Crystal record: ScSbO3 (R3m)

This crystal was modelled from ScBiO3 (R3c) by replacing Bi by Sb.

How was it computed?
VASP relaxed the cell in r2SCAN, with PBE PAW potentials (O, Sc_sv, Sb), a 520 eV cutoff, Gaussian smearing of 0.02 eV. That geometry also served for the hybrid HSE03 (VASP). A copy was also relaxed with PBEsol (GPAW).

Computing times, on virtual CPUs of a shared Intel Xeon server
Method | k-points | One run
r2SCAN (VASP) | 6×6×6 | not given
r2SCAN (GPAW) | 6×6×6 | 13 min on 8 CPUs
PBEsol (GPAW) | 6×6×6 | 3 min on 6 CPUs
LAK (VASP) | 6×6×6 | not given
HSE03 (VASP) | 3×3×3 | not given
One run is the wall time to compute the 10-atom cell from scratch, at fixed geometry with those k-points, plus any analysis of its bands, orbitals and charges, which differs between methods.

Where are the atoms?
The crystal is trigonal (R3m). Its 10-atom cell in JSON:
{"lattice_angstrom": [[2.9334, -1.6936, -4.984], [-2.9334, -1.6936, -4.984], [0.0, 3.3872, -4.984]], "species": ["O", "O", "O", "O", "O", "O", "Sc", "Sc", "Sb", "Sb"], "fractional": [[0.0402, 0.587, 0.0402], [0.087, 0.5402, 0.5402], [0.5402, 0.087, 0.5402], [0.0402, 0.0402, 0.587], [0.587, 0.0402, 0.0402], [0.5402, 0.5402, 0.087], [0.7786, 0.7786, 0.7786], [0.2786, 0.2786, 0.2786], [0.9757, 0.9757, 0.9757], [0.4757, 0.4757, 0.4757]]}

What is known of its stability?
At 0 K, the machine-learned potential MACE-MPA-0 finds no imaginary vibration in a supercell of 80 atoms.

What does the calculation predict?
Method | Band gap (eV) | Formation energy (eV/atom) | Volume per atom (Å³) | Harmonic-mean electron mass (m_e)
r2SCAN | 3.89 | −2.615 | 14.86 | 0.608
HSE03 | 4.43 | n/a | n/a | n/a
PBEsol | 3.33 | −2.439 | 14.50 | n/a

In r2SCAN the valence edge is mainly O p.